Au2Ga3AlP6 (Cm)

This crystal was modelled from In2Ga3AlP6 (Cm; itself made from InP by substitution) by replacing In by Au.

How was it computed?
We optimised the atoms and lattice with plane-wave PBE in VASP, keeping the symmetry. For comparison we relaxed it with the machine-learned potential PET-OMat-S.

Computing times, on virtual CPUs of a shared server
Method | k-points | One run
PBE (VASP) | 8×5×8 | 2 min on 6 CPUs
r2SCAN (VASP) | 8×5×8 | 5.4 min on 8 CPUs
PET-OMat-S | n/a | under 1 s on 1 CPU
One run is the wall time to compute the 12-atom cell from scratch, at fixed geometry with those k-points, plus any analysis of its bands, orbitals and charges, which differs between methods.

The density of states is a broadened average over interpolated bands, and can be 20% or more from the value at the Fermi level itself. The formation energy's elemental references include orthorhombic P.

Where are the atoms?
The crystal is monoclinic (Cm). Its primitive cell in fractional coordinates:
a, b, c = 3.841, 6.869, 10.092 Å; α, β, γ = 105.47°, 100.97°, 90°
Al 0.1619 0.8136 0.3238
P 0.8737 0.8935 0.7474
P 0.3772 0.3894 0.7544
P 0.2131 0.5432 0.4262
P 0.0382 0.7015 0.0764
P 0.703 0.0074 0.4059
P 0.5453 0.2033 0.0907
Ga 0.9998 0.0048 0.9997
Ga 0.5013 0.4962 0.0025
Ga 0.3369 0.6868 0.6737
Au 0.8251 0.185 0.6503
Au 0.6745 0.3253 0.349

What does the calculation predict?
Method | Formation energy (eV/atom) | Volume per atom (Å³) | Bulk modulus (GPa) | Density of states within 0.4 eV of E_F (states/eV per atom)
PBE | −0.195 | 20.96 | n/a | 0.27
PET-OMat-S | −0.188 | 20.95 | 71 | n/a

It has no band gap in PBE.

What is known of its stability?
At 0 K, PET-OMat-S finds no imaginary vibration in a supercell of 48 atoms.